Magnetic moments of Co3Pt3Cu6B5 (P-62m)

The starting structure is that of Pt9Cu3B5 (P-62m), with Cu replaced by Co, and the Pt on one of its sites replaced by Cu.

VASP relaxed the atoms and the lattice in PBE, with PBE PAW potentials (B, Co, Cu, Pt), a 520 eV cutoff, Gaussian smearing of 0.1 eV and 4×4×9 k-points along the computed cell's own vectors. The spins are collinear and spin–orbit coupling is left out, so no moment has an orbital part. An atom's moment is the part within a sphere round it, so the atoms' moments needn't add up to the cell's.

Computing times, on virtual CPUs of a shared server
Method | k-points | Work | Runs | Total CPU time
PBE (VASP) | 4×4×9 | 1 cell of 17 atoms, relaxed | 5 | 2.4 h
A total includes any relaxation, mostly from another method's geometry, and further runs for band edges, spin states, other properties or references, whose cells and meshes can differ.

A machine-learned potential finds that the relaxed structure, once disturbed, distorts and gains about 24 meV per atom or more. The atoms moved far, or the cell changed much in shape, as it relaxed. So its bonds may not be those of the starting structure. The PBE formation energy is against the pure elements, each relaxed by the same method, and has no fitted corrections. In a test on known compounds, such values lay typically 0.05 eV per atom from measured enthalpies, and over 0.18 in one case of ten.

The crystal is hexagonal (P-62m). Its 17-atom cell in fractional coordinates:
a, b, c = 8.338, 8.338, 3.024 Å; α, β, γ = 90°, 90°, 120°
B 0.7758 0 0.5
B 0 0.7758 0.5
B 0.2242 0.2242 0.5
B 0.6667 0.3333 0
B 0.3333 0.6667 0
Co 0.6205 0 0
Co 0 0.6205 0
Co 0.3795 0.3795 0
Cu 0.6986 0.5184 0.5
Cu 0.4816 0.1802 0.5
Cu 0.8198 0.3014 0.5
Cu 0.1802 0.4816 0.5
Cu 0.3014 0.8198 0.5
Cu 0.5184 0.6986 0.5
Pt 0.1909 0 0
Pt 0 0.1909 0
Pt 0.8091 0.8091 0

Spin moments in μB, in the same order of atoms:
PBE: 0.00 0.00 0.00 0.00 0.00 0.00 0.00 0.00 0.00 0.00 0.00 0.00 0.00 0.00 0.00 0.00 0.00

Net spin moment of the 17-atom cell: PBE gives 0.00 μB
Formation energy: PBE gives 0.041 eV/atom
Volume: PBE gives 10.71 Å³ per atom

In PBE the state given has no atom with a moment of 0.1 μB or more, and no gap or one of under 0.1 eV. Its spins started with sizes of 2.5 μB on Co. The crystal was first relaxed from a start with parallel spins, and one other pattern of signs was then tried at that geometry. That ended with much the same moments as the first. An order that wasn't tried may lie lower. The relaxation kept the symmetry of the atoms and their starting spins. Any distortions of under 0.02 Å were then averaged out.

As the formation energy is positive, the crystal is unstable against its elements in this method.